Relaxed structures: GaB2P3

In GaB2P3, every P atom was replaced by As or Sb. Each began in the structure of GaB2P3, and the atoms and the lattice relaxed within its symmetry.

GaB2As3 (P3m1), relaxed in r2SCAN:
{"group": "P3m1", "cell": {"a": 3.583, "c": 8.926}, "sites": [["As", "1a", 0, 0, 0.275], ["As", "1b", "1/3", "2/3", 0.8866], ["As", "1c", "2/3", "1/3", 0.5814], ["B", "1b", "1/3", "2/3", 0.6551], ["B", "1c", "2/3", "1/3", 0.3491], ["Ga", "1a", 0, 0, 0.0028]]}

GaB2As3 (P3m1), relaxed in PBEsol:
{"group": "P3m1", "cell": {"a": 3.564, "c": 8.915}, "sites": [["As", "1a", 0, 0, 0.2761], ["As", "1b", "1/3", "2/3", 0.8852], ["As", "1c", "2/3", "1/3", 0.5814], ["B", "1b", "1/3", "2/3", 0.6543], ["B", "1c", "2/3", "1/3", 0.3491], ["Ga", "1a", 0, 0, 0.0039]]}

GaB2Sb3 (P3m1), relaxed in r2SCAN:
{"group": "P3m1", "cell": {"a": 3.905, "c": 9.733}, "sites": [["B", "1b", "1/3", "2/3", 0.6548], ["B", "1c", "2/3", "1/3", 0.3474], ["Ga", "1a", 0, 0, 0.0037], ["Sb", "1a", 0, 0, 0.2731], ["Sb", "1b", "1/3", "2/3", 0.8893], ["Sb", "1c", "2/3", "1/3", 0.5817]]}

GaB2Sb3 (P3m1), relaxed in PBEsol:
{"group": "P3m1", "cell": {"a": 3.869, "c": 9.724}, "sites": [["B", "1b", "1/3", "2/3", 0.6536], ["B", "1c", "2/3", "1/3", 0.3477], ["Ga", "1a", 0, 0, 0.0059], ["Sb", "1a", 0, 0, 0.2747], ["Sb", "1b", "1/3", "2/3", 0.8868], ["Sb", "1c", "2/3", "1/3", 0.5813]]}

GaB2As3 (P3m1), held on the lattice of GaB2P3, relaxed in r2SCAN:
{"group": "P3m1", "cell": {"a": 3.413, "c": 8.528}, "sites": [["As", "1a", 0, 0, 0.2765], ["As", "1b", "1/3", "2/3", 0.8847], ["As", "1c", "2/3", "1/3", 0.5814], ["B", "1b", "1/3", "2/3", 0.6525], ["B", "1c", "2/3", "1/3", 0.3476], ["Ga", "1a", 0, 0, 0.0074]]}

GaB2As3 (P3m1), held on the lattice of GaB2P3, relaxed in PBEsol:
{"group": "P3m1", "cell": {"a": 3.391, "c": 8.517}, "sites": [["As", "1a", 0, 0, 0.2782], ["As", "1b", "1/3", "2/3", 0.8824], ["As", "1c", "2/3", "1/3", 0.5811], ["B", "1b", "1/3", "2/3", 0.651], ["B", "1c", "2/3", "1/3", 0.3476], ["Ga", "1a", 0, 0, 0.0097]]}
